Relaxed structures: AlB3N2P2

In AlB3N2P2, every Al atom was replaced by Ga or In. Each began in the structure of AlB3N2P2, and the atoms and the lattice relaxed within its symmetry.

AlB3N2P2 (Pmm2), unstable to distortion according to a learned potential, relaxed in PBEsol (VASP):
{"group": "Pmm2", "cell": {"a": 2.714, "b": 3.431, "c": 10.034}, "sites": [["Al", "1d", 0.5, 0.5, 0.2735], ["B", "1a", 0, 0, 0.9839], ["B", "1b", 0, 0.5, 0.5221], ["B", "1d", 0.5, 0.5, 0.7362], ["N", "1b", 0, 0.5, 0.6661], ["N", "1d", 0.5, 0.5, 0.4545], ["P", "1a", 0, 0, 0.1688], ["P", "1c", 0.5, 0, 0.8615]]}

AlB3N2P2 (Pmm2), unstable to distortion according to a learned potential, relaxed in r2SCAN (VASP):
{"group": "Pmm2", "cell": {"a": 2.741, "b": 3.444, "c": 9.963}, "sites": [["Al", "1d", 0.5, 0.5, 0.2719], ["B", "1a", 0, 0, 0.9829], ["B", "1b", 0, 0.5, 0.5218], ["B", "1d", 0.5, 0.5, 0.7364], ["N", "1b", 0, 0.5, 0.6664], ["N", "1d", 0.5, 0.5, 0.4534], ["P", "1a", 0, 0, 0.1694], ["P", "1c", 0.5, 0, 0.8643]]}

AlB3N2P2 (Pmm2), unstable to distortion according to a learned potential, relaxed in r2SCAN-L (VASP):
{"group": "Pmm2", "cell": {"a": 2.757, "b": 3.443, "c": 9.927}, "sites": [["Al", "1d", 0.5, 0.5, 0.2709], ["B", "1a", 0, 0, 0.9821], ["B", "1b", 0, 0.5, 0.5216], ["B", "1d", 0.5, 0.5, 0.737], ["N", "1b", 0, 0.5, 0.6669], ["N", "1d", 0.5, 0.5, 0.4532], ["P", "1a", 0, 0, 0.1697], ["P", "1c", 0.5, 0, 0.8651]]}

InB3N2P2 (Pm), unstable to distortion according to a learned potential, relaxed in r2SCAN (VASP):
{"group": "Pm", "cell": {"a": 5.249, "b": 2.621, "c": 9.041, "beta": 90.59}, "sites": [["B", "1a", 0.1605, 0, 0.9585], ["B", "1a", 0.8457, 0, 0.537], ["B", "1b", 0.5772, 0.5, 0.7161], ["In", "1b", 0.2235, 0.5, 0.3177], ["N", "1a", 0.654, 0, 0.6611], ["N", "1b", 0.927, 0.5, 0.4852], ["P", "1a", 0.9021, 0, 0.0979], ["P", "1b", 0.3768, 0.5, 0.8932]]}

InB3N2P2 (Pm), unstable to distortion according to a learned potential, relaxed in r2SCAN-L (VASP):
{"group": "Pm", "cell": {"a": 5.201, "b": 2.625, "c": 9.036, "beta": 90.73}, "sites": [["B", "1a", 0.1572, 0, 0.9578], ["B", "1a", 0.8464, 0, 0.5367], ["B", "1b", 0.575, 0.5, 0.7159], ["In", "1b", 0.2303, 0.5, 0.3179], ["N", "1a", 0.6528, 0, 0.6607], ["N", "1b", 0.9284, 0.5, 0.4847], ["P", "1a", 0.8993, 0, 0.0984], ["P", "1b", 0.3774, 0.5, 0.8945]]}
